Crystal record: Ga3SeS2 (P-1)

This crystal was derived from GaS (R-3m) by replacing 33.3% of the S by Se in an ordered pattern.

r2SCAN+D3(BJ): meta-GGA DFT (our DFT code), gave the structure
HSE06+D3(BJ): hybrid DFT (our DFT code), relaxed for itself
rVV10: plane-wave DFT (our DFT code), relaxed for itself

Computing times, on virtual CPUs of a shared AMD EPYC server
Method | k-points | One run
r2SCAN+D3(BJ) (our DFT code) | 5×5×3 | 1.7 min on 1 CPU
r2SCAN+D3(BJ) (GPAW) | 5×5×3 | not given
rVV10 (our DFT code) | 5×5×3 | 83 s on 1 CPU
r2SCAN+rVV10 (VASP) | 5×5×3 | not given
HSE06+D3(BJ) (our DFT code) | 3×3×2 | 1.9 min on 1 CPU
One run is the wall time to compute the 12-atom cell from scratch, at fixed geometry with those k-points, plus any analysis of its bands, orbitals and charges, which differs between methods. Semilocal runs correct the energies, forces and stresses of HSE06+D3(BJ) (our DFT code) for a coarse k-mesh, and a single run's time leaves them out.

The formation energy's elemental references include the S8 molecule. HSE06+D3(BJ) (our DFT code): In tests on layered crystals, this functional made a layer's own lattice about 1% too small, and put the layers about 3% too close. The HSE06+D3(BJ) k-mesh is coarse, which can put its gap about 0.05 eV off.

The crystal is triclinic (P-1). Its primitive cell in POSCAR format:
Ga3SeS2
1.0
0.0008 6.3128 -0.0114
5.4668 3.1571 0.0119
-1.8467 -1.0387 -7.8769
S Se Ga
4 2 6
Direct
0.6639 0.4307 0.2871
0.9973 0.7654 0.287
0.0027 0.2346 0.713
0.3361 0.5693 0.7129
0.3305 0.1052 0.3049
0.6695 0.8948 0.6951
0.6685 0.6078 0.8462
0.0068 0.9472 0.8459
0.3291 0.2866 0.8453
0.9932 0.0528 0.1541
0.3315 0.3922 0.1538
0.6709 0.7134 0.1547

Property | r2SCAN+D3(BJ) | HSE06+D3(BJ) | rVV10
Band gap (eV) | 1.85 | 2.12 | 0.75
Formation energy (eV/atom) | −0.779 | −0.779 | −0.681
Volume per atom (Å³) | 22.64 | 21.85 | 23.61
Bulk modulus (GPa) | n/a | 39 | 33
Harmonic-mean electron mass (m_e) | n/a | n/a | 0.127
Harmonic-mean hole mass (m_e) | 0.41 | 0.37 | 0.24

In r2SCAN+D3(BJ) the gap is direct in this ordered cell; the valence edge is mainly S p and Se p; the conduction edge is mainly Ga s and S s.

At 0 K, r2SCAN+D3(BJ) finds no imaginary vibration at the zone centre.